Crystal record: Hf4WIn3 (P4/mmm)

Hf4WIn3 was modelled from Ti4WIn3 (P4/mmm) by replacing Ti by Hf.

Structure relaxed by PBEsol in the program GPAW. Relaxed separately: the machine-learned potential MACE-MPA-0.

Computing times, on virtual CPUs of a shared Intel Xeon server
Method | k-points | One run
PBEsol (GPAW) | 11×11×3 | 71 s on 6 CPUs
r2SCAN (VASP) | 11×11×3 | not given
MACE-MPA-0 | n/a | under 1 s on 1 CPU
One run is the wall time to compute the 8-atom cell from scratch, at fixed geometry with those k-points, plus any analysis of its bands, orbitals and charges, which differs between methods.

The density of states is a broadened average over interpolated bands, and can be 20% or more from the value at the Fermi level itself.

{"space_group": "P4/mmm (No. 123)", "abc_angstrom": [3.308, 3.308, 14.916], "angles": [90, 90, 90], "sites": [["Hf", "2g", 0, 0, 0.1031], ["Hf", "2g", 0, 0, 0.3647], ["In", "1d", 0.5, 0.5, 0.5], ["In", "2h", 0.5, 0.5, 0.2359], ["W", "1c", 0.5, 0.5, 0]]}

Property | Method and value
Formation energy (eV/atom) | PBEsol gives −0.148, MACE-MPA-0 gives −0.115
Volume per atom (Å³) | PBEsol gives 20.40, MACE-MPA-0 gives 21.10
Bulk modulus (GPa) | MACE-MPA-0 gives 110
Density of states at E_F (states/eV per atom) | PBEsol gives 0.70

It has no band gap in PBEsol, and the states at the Fermi level are mainly Hf d.

At 0 K, MACE-MPA-0 finds no imaginary vibration in a supercell of 32 atoms.